Relaxed structures: ZrTeS4

In a sheet of ZrTeS4, one S atom in 48 (next to 2 Te and 1 Zr) was replaced by Se, Br or Sb. All runs used one cell of 72 atoms, in which the atoms and the in-plane lattice relaxed.

Se substituting for S (next to 2 Te and 1 Zr) in a sheet of ZrTeS4, 1 in 48, relaxed in r2SCAN (doubtful: the cells may differ in a second way, such as a distortion that only some of them made, so their differences needn't come from the stated change):
72
Lattice="13.2045 11.2815 0 -13.2045 11.2815 0 0 0 16.0169" pbc="T T F"
Se -11.089 11.281 6.393
S 2.127 3.642 6.488
S -0.97 5.637 6.529
S 5.635 5.651 6.533
S -4.467 7.666 6.497
S 2.132 7.672 6.498
S 8.732 7.681 6.506
S -4.467 14.897 6.497
S 2.132 14.891 6.498
S 8.732 14.882 6.506
S -0.97 16.926 6.529
S 5.635 16.912 6.533
S 2.127 18.921 6.488
S -1.135 1.837 6.641
S -7.701 9.428 6.603
S -1.118 9.443 6.62
S 5.484 9.447 6.632
S -4.467 11.281 6.595
S 2.131 11.281 6.607
S 8.732 11.281 6.623
S -7.701 13.135 6.603
S -1.118 13.12 6.62
S 5.484 13.116 6.632
S -1.135 20.726 6.641
Zr -6.552 7.51 7.946
Zr 0.045 7.529 7.933
Te -9.929 9.397 7.933
Te -9.929 13.166 7.933
Zr 0.045 15.034 7.933
Zr -6.552 15.053 7.946
Zr 0.044 3.75 7.952
Te -3.203 5.643 8.047
Zr 6.639 7.536 7.954
Te -3.348 9.409 7.987
Te 3.252 9.409 7.996
Te 9.85 9.4 8
Te -3.348 13.154 7.987
Te 3.252 13.154 7.996
Te 9.85 13.163 8
Zr 6.639 15.027 7.954
Te -3.203 16.92 8.047
Zr 0.044 18.813 7.952
Te 3.393 5.644 8.058
Zr -6.691 11.281 8.147
Te 3.393 16.919 8.058
Zr -0.092 11.281 8.157
Zr 6.506 11.281 8.179
Zr 13.079 11.281 8.202
S 1.042 1.914 9.443
S 4.489 3.881 9.445
S -5.435 5.638 9.372
S 1.161 5.643 9.371
S -2.123 7.41 9.446
S -2.123 15.153 9.446
S -5.435 16.925 9.372
S 1.161 16.92 9.371
S 4.489 18.682 9.445
S 1.042 20.649 9.443
S -2.117 3.882 9.456
S 4.479 7.417 9.459
S -5.578 9.365 9.455
S 1.021 9.36 9.462
S 7.615 9.361 9.48
S -8.759 11.281 9.512
S -5.578 13.198 9.455
S 1.021 13.203 9.462
S 7.615 13.202 9.48
S 4.479 15.146 9.459
S -2.117 18.68 9.456
S -2.149 11.281 9.556
S 4.443 11.281 9.568
S 11.045 11.281 9.588

Se substituting for S (next to 2 Te and 1 Zr) in a sheet of ZrTeS4, 1 in 48, relaxed in PBEsol:
72
Lattice="13.0597 11.1029 0 -13.0597 11.1029 0 0 0 16.0169" pbc="T T F"
Se -10.976 11.103 6.349
S 2.102 3.703 6.529
S -4.424 7.409 6.535
S 2.107 7.413 6.533
S 8.634 7.42 6.537
S -4.426 11.103 6.538
S 2.105 11.103 6.54
S -4.424 14.797 6.535
S 2.107 14.793 6.533
S 8.634 14.786 6.537
S 2.102 18.503 6.529
S -1.076 1.839 6.608
S -1.052 5.544 6.576
S 5.478 5.556 6.585
S -7.577 9.245 6.578
S -1.07 9.254 6.58
S 5.463 9.257 6.591
S 8.631 11.103 6.553
S 5.463 12.948 6.591
S -7.577 12.961 6.578
S -1.07 12.952 6.58
S -1.052 16.662 6.576
S 5.478 16.65 6.585
S -1.076 20.367 6.608
Zr 0.003 3.696 8.021
Te 3.277 5.548 8.018
Te -3.25 5.557 8.006
Zr -6.52 7.387 8.025
Zr 0.009 7.4 7.996
Zr 6.529 7.409 8.017
Te -9.781 9.249 7.956
Te 9.782 9.241 8.007
Te -3.267 9.254 8.002
Te 3.258 9.252 8.008
Zr -6.534 11.103 8.029
Zr -0.007 11.103 8.014
Zr 6.518 11.103 8.036
Te -9.781 12.956 7.956
Te -3.267 12.952 8.002
Te 3.258 12.954 8.008
Te 9.782 12.964 8.007
Zr -6.52 14.819 8.025
Zr 0.009 14.806 7.996
Zr 6.529 14.797 8.017
Te -3.25 16.649 8.006
Te 3.277 16.657 8.018
Zr 0.003 18.51 8.021
Zr 13.009 11.103 8.098
S 1.08 1.853 9.431
S -5.448 5.544 9.437
S 1.071 5.555 9.433
S 1.056 9.249 9.435
S -5.466 9.25 9.441
S -5.466 12.955 9.441
S 1.056 12.957 9.435
S -5.448 16.662 9.437
S 1.071 16.651 9.433
S 1.08 20.353 9.431
S -2.107 3.717 9.484
S -8.629 7.379 9.478
S -2.105 7.391 9.473
S 4.42 7.399 9.485
S 7.581 9.25 9.451
S -8.647 11.103 9.455
S -2.107 11.103 9.482
S 4.413 11.103 9.491
S 10.926 11.103 9.514
S 7.581 12.956 9.451
S -8.629 14.827 9.478
S -2.105 14.815 9.473
S 4.42 14.807 9.485
S -2.107 18.489 9.484

Br substituting for S (next to 2 Te and 1 Zr) in a sheet of ZrTeS4, 1 in 48, spin-polarized, relaxed in r2SCAN (doubtful: the cells may differ in a second way, such as a distortion that only some of them made, so their differences needn't come from the stated change):
72
Lattice="13.239 11.2329 0 -13.239 11.2329 0 0 0 16.0169" pbc="T T F"
Br -11.424 11.233 6.034
S -7.608 9.311 6.438
S -4.413 11.233 6.369
S -7.608 13.155 6.438
S 2.102 3.869 6.542
S -4.452 7.337 6.498
S -0.998 9.328 6.526
S 2.188 11.233 6.498
S -0.998 13.138 6.526
S -4.452 15.129 6.498
S 2.102 18.597 6.542
S -1.182 1.906 6.626
S -1.174 5.605 6.65
S 5.484 5.678 6.636
S 2.127 7.404 6.552
S 8.774 11.233 6.644
S 2.127 15.062 6.552
S 5.484 16.788 6.636
S -1.174 16.861 6.65
S -1.182 20.56 6.626
S 8.773 7.474 6.668
S 5.587 9.358 6.661
S 5.587 13.107 6.661
S 8.773 14.991 6.668
Zr -6.51 11.233 7.745
Zr -6.59 7.449 7.912
Zr 0.091 11.233 7.882
Zr -6.59 15.017 7.912
Te -3.314 5.615 8.007
Te 3.155 5.664 7.967
Te -9.804 9.301 7.981
Te -3.269 9.372 7.952
Zr 13.182 11.233 8.003
Te -3.269 13.094 7.952
Te -9.804 13.165 7.981
Te 3.155 16.802 7.967
Te -3.314 16.851 8.007
Zr -0.022 3.7 8.091
Zr -0.044 7.518 8.068
Te 9.967 9.334 8.13
Te 3.358 9.384 8.074
Zr 6.702 11.233 8.075
Te 3.358 13.082 8.074
Te 9.967 13.132 8.13
Zr -0.044 14.948 8.068
Zr -0.022 18.765 8.091
Zr 6.562 7.485 8.16
Zr 6.562 14.98 8.16
S 1.216 1.834 9.348
S -5.49 9.398 9.287
S -8.683 11.233 9.32
S -5.49 13.067 9.287
S 1.216 20.632 9.348
S -8.752 7.715 9.438
S 1.093 9.399 9.421
S -2.174 11.233 9.367
S 1.093 13.067 9.421
S -8.752 14.751 9.438
S 1.035 5.633 9.488
S -5.669 5.689 9.487
S -2.146 7.633 9.5
S 7.664 9.363 9.542
S 4.42 11.233 9.522
S 7.664 13.102 9.542
S -2.146 14.833 9.5
S -5.669 16.777 9.487
S 1.035 16.833 9.488
S -2.094 3.7 9.584
S 4.434 7.582 9.559
S 11.188 11.233 9.561
S 4.434 14.883 9.559
S -2.094 18.765 9.584

Br substituting for S (next to 2 Te and 1 Zr) in a sheet of ZrTeS4, 1 in 48, spin-polarized, relaxed in PBEsol:
72
Lattice="13.0868 11.0658 0 -13.0868 11.0658 0 0 0 16.0169" pbc="T T F"
Br -11.247 11.066 6.115
S -7.558 9.195 6.44
S -4.365 11.066 6.421
S -7.558 12.936 6.44
S 2.073 3.768 6.516
S -4.389 7.321 6.474
S -4.389 14.81 6.474
S 2.073 18.364 6.516
S -1.166 1.858 6.633
S -1.095 5.533 6.604
S 5.453 5.592 6.589
S 2.113 7.372 6.554
S 8.66 7.421 6.622
S -1.022 9.213 6.557
S 2.142 11.066 6.567
S -1.022 12.918 6.557
S 8.66 14.711 6.622
S 2.113 14.759 6.554
S 5.453 16.54 6.589
S -1.095 16.599 6.604
S -1.166 20.273 6.633
S 5.485 9.24 6.667
S 8.656 11.066 6.659
S 5.485 12.892 6.667
Zr -6.507 11.066 7.832
Zr -6.493 7.365 7.872
Te -3.25 9.231 7.94
Te -3.25 12.9 7.94
Zr -6.493 14.767 7.872
Te -3.23 5.538 8.03
Te 3.202 5.59 7.992
Te -9.744 9.14 7.957
Zr 0.021 11.066 8.009
Te -9.744 12.991 7.957
Te 3.202 16.542 7.992
Te -3.23 16.593 8.03
Zr 0.004 3.686 8.05
Zr -0.015 7.395 8.056
Zr 6.522 7.371 8.098
Te 3.281 9.241 8.084
Te 9.814 9.195 8.097
Zr 6.556 11.066 8.132
Zr 12.986 11.066 8.062
Te 3.281 12.89 8.084
Te 9.814 12.936 8.097
Zr -0.015 14.737 8.056
Zr 6.522 14.761 8.098
Zr 0.004 18.445 8.05
S -5.471 9.239 9.314
S -8.603 11.066 9.342
S -5.471 12.893 9.314
S 1.179 1.823 9.368
S -5.52 5.605 9.432
S -8.658 7.512 9.408
S -2.146 11.066 9.435
S -8.658 14.619 9.408
S -5.52 16.526 9.432
S 1.179 20.309 9.368
S 1.077 5.539 9.478
S -2.125 7.422 9.495
S 4.405 7.367 9.539
S 1.067 9.232 9.476
S 7.565 9.201 9.543
S 1.067 12.9 9.476
S 7.565 12.931 9.543
S -2.125 14.71 9.495
S 4.405 14.764 9.539
S 1.077 16.593 9.478
S -2.082 3.731 9.551
S 4.391 11.066 9.574
S 11.044 11.066 9.59
S -2.082 18.4 9.551

Sb substituting for S (next to 2 Te and 1 Zr) in a sheet of ZrTeS4, 1 in 48, spin-polarized, relaxed in r2SCAN (doubtful: the cells may differ in a second way, such as a distortion that only some of them made, so their differences needn't come from the stated change):
72
Lattice="13.215 11.3063 0 -13.215 11.3063 0 0 0 16.0169" pbc="T T F"
Sb -11.165 11.306 6.032
S 8.741 7.699 6.446
S 8.741 14.914 6.446
S 2.142 3.7 6.515
S -0.941 5.632 6.544
S 5.633 5.629 6.545
S 2.105 7.675 6.493
S 5.482 9.446 6.547
S 8.731 11.306 6.528
S 5.482 13.167 6.547
S 2.105 14.938 6.493
S -0.941 16.98 6.544
S 5.633 16.984 6.545
S 2.142 18.913 6.515
S -4.468 7.708 6.55
S -7.689 9.442 6.637
S 2.078 11.306 6.573
S -7.689 13.171 6.637
S -4.468 14.905 6.55
S -1.043 1.782 6.684
S -1.146 9.451 6.662
S -4.453 11.306 6.657
S -1.146 13.162 6.662
S -1.043 20.831 6.684
Zr 0.063 7.512 7.95
Zr 6.623 7.549 7.879
Te 3.225 9.42 7.948
Te 9.796 9.407 7.939
Te -9.966 9.456 7.871
Te -9.966 13.157 7.871
Te 3.225 13.193 7.948
Te 9.796 13.206 7.939
Zr 0.063 15.101 7.95
Zr 6.623 15.063 7.879
Zr 0.049 3.74 7.975
Zr -6.558 7.526 8.035
Te -3.339 9.429 8.029
Zr 6.48 11.306 8.024
Te -3.339 13.183 8.029
Zr -6.558 15.086 8.035
Zr 0.049 18.873 7.975
Te 3.436 5.626 8.137
Te -3.202 5.661 8.051
Te -3.202 16.952 8.051
Te 3.436 16.987 8.137
Zr -6.721 11.306 8.207
Zr -0.092 11.306 8.168
Zr 13.001 11.306 8.388
S -2.155 3.846 9.429
S -5.419 5.601 9.36
S 1.161 5.647 9.406
S 4.518 7.52 9.432
S 7.647 9.404 9.387
S 7.647 13.209 9.387
S 4.518 15.092 9.432
S -5.419 17.012 9.36
S 1.161 16.966 9.406
S -2.155 18.766 9.429
S 1.056 1.913 9.476
S 4.564 3.998 9.547
S -2.121 7.381 9.47
S -5.611 9.387 9.51
S 1.06 9.379 9.453
S -8.813 11.306 9.498
S 4.489 11.306 9.485
S -5.611 13.226 9.51
S 1.06 13.234 9.453
S -2.121 15.231 9.47
S 4.564 18.615 9.547
S 1.056 20.7 9.476
S -2.108 11.306 9.603
S 10.939 11.306 9.627

Sb substituting for S (next to 2 Te and 1 Zr) in a sheet of ZrTeS4, 1 in 48, spin-polarized, relaxed in PBEsol:
72
Lattice="13.0602 11.1159 0 -13.0602 11.1159 0 0 0 16.0169" pbc="T T F"
Sb -11.171 11.116 6.063
S 2.082 3.708 6.549
S 2.102 7.436 6.524
S 8.654 7.464 6.485
S 5.445 9.26 6.523
S 2.08 11.116 6.517
S 8.65 11.116 6.503
S 5.445 12.971 6.523
S 2.102 14.796 6.524
S 8.654 14.768 6.485
S 2.082 18.523 6.549
S -1.005 5.521 6.583
S 5.485 5.54 6.574
S -4.426 7.443 6.551
S -7.57 9.255 6.605
S -1.094 9.263 6.592
S -4.434 11.116 6.579
S -7.57 12.977 6.605
S -1.094 12.969 6.592
S -4.426 14.789 6.551
S -1.005 16.711 6.583
S 5.485 16.692 6.574
S -0.988 1.751 6.721
S -0.988 20.481 6.721
Zr 6.536 7.422 7.936
Te -9.846 9.307 7.861
Zr 6.485 11.116 7.932
Te -9.846 12.925 7.861
Zr 6.536 14.81 7.936
Te -3.237 5.584 8.008
Zr 0.035 7.4 7.968
Te 9.755 9.236 7.968
Te -3.28 9.272 8.015
Te 3.237 9.255 7.965
Zr -0.023 11.116 8.012
Te -3.28 12.96 8.015
Te 3.237 12.977 7.965
Te 9.755 12.996 7.968
Zr 0.035 14.832 7.968
Te -3.237 16.648 8.008
Zr 0.01 3.708 8.076
Te 3.335 5.524 8.091
Zr -6.527 7.392 8.073
Zr -6.591 11.116 8.095
Zr -6.527 14.84 8.073
Te 3.335 16.708 8.091
Zr 0.01 18.524 8.076
Zr 12.96 11.116 8.417
S -5.414 5.507 9.406
S 1.065 9.258 9.421
S 7.58 9.27 9.38
S -8.694 11.116 9.436
S 4.456 11.116 9.437
S 1.065 12.974 9.421
S 7.58 12.962 9.38
S -5.414 16.725 9.406
S 1.12 1.9 9.519
S -2.14 3.714 9.478
S 4.488 3.849 9.541
S 1.093 5.579 9.453
S -2.102 7.356 9.467
S 4.461 7.44 9.454
S -5.48 9.253 9.473
S -2.092 11.116 9.502
S -5.48 12.979 9.473
S 4.461 14.792 9.454
S -2.102 14.876 9.467
S 1.093 16.653 9.453
S 4.488 18.382 9.541
S -2.14 18.518 9.478
S 1.12 20.332 9.519
S 10.809 11.116 9.59
